Orthorhombic Ti3Ir2CoGa2Al from first principles

The starting structure is a calculated one from the Open Quantum Materials Database.

Method
The geometry is from r2SCAN (VASP, 450 eV cutoff) under symmetry constraints. Single-point runs followed with TASK (VASP). Values from PBEsol (VASP) and the machine-learned potential MACE-MPA-0 follow a separate relaxation.

Computing times, on virtual CPUs of a shared Intel Xeon server
Method | k-points | One run
r2SCAN (VASP) | 12×6×6 | not given
r2SCAN (GPAW) | 12×6×6 | 9.9 min on 8 CPUs
PBEsol (VASP) | 12×6×6 | not given
TASK (VASP) | 12×6×6 | not given
MACE-MPA-0 | n/a | under 1 s on 1 CPU
PBEsol+DMFT (w2dynamics) | 12×6×6 | not given
One run is the wall time to compute the 9-atom cell from scratch, at fixed geometry with those k-points, plus any analysis of its bands, orbitals and charges, which differs between methods. DMFT's k-points and times are for primitive cells, which can have fewer atoms, and one run covers its bands and all the iterations of its loop.

r2SCAN tends to overstate a metal's moments. TASK is a meta-GGA for band gaps, whose exchange depends strongly on the kinetic energy density, with LDA correlation. The density of states is a broadened average over interpolated bands, and can be 20% or more from the value at the Fermi level itself. The spins were started parallel, and another order may lie lower.

Structure
data_Ti3Ir2CoGa2Al
_symmetry_space_group_name_H-M 'Amm2'
_symmetry_Int_Tables_number 38
_cell_length_a 2.982
_cell_length_b 12.356
_cell_length_c 7.098
_cell_angle_alpha 90
_cell_angle_beta 90
_cell_angle_gamma 90
loop_
_atom_site_label
_atom_site_fract_x
_atom_site_fract_y
_atom_site_fract_z
Al1 0.5 0 0.355
Ti1 0 0 0.0011
Ti2 0 0.1919 0.4356
Co1 0 0 0.6251
Ga1 0.5 0.3635 0.2597
Ir1 0.5 0.1644 0.1281

Properties
Property | r2SCAN | PBEsol | MACE-MPA-0 | TASK
Formation energy (eV/atom) | −0.794 | −0.751 | −0.738 | n/a
Spin moment per atom (μB) | 0.05 | 0.02 | n/a | 0.04
Volume per atom (Å³) | 14.53 | 14.25 | 14.71 | n/a
Bulk modulus (GPa) | n/a | n/a | 161 | n/a
Density of states at E_F (states/eV per atom) | 0.40 | 0.53 | n/a | 0.33

It has no band gap in r2SCAN. Dynamical mean-field theory (PBEsol+DMFT in w2dynamics; U = 7.3 eV and J = 0.88 eV on Co d; U = 3.7 eV and J = 0.57 eV on Ti d) describes the paramagnet at 600 K. Such results depend on U and J. The paramagnet is a Fermi liquid. It has a mass enhancement of 1.4 and no large unscreened d moment.

Stability
At 0 K, MACE-MPA-0 finds no imaginary vibration in a supercell of 36 atoms.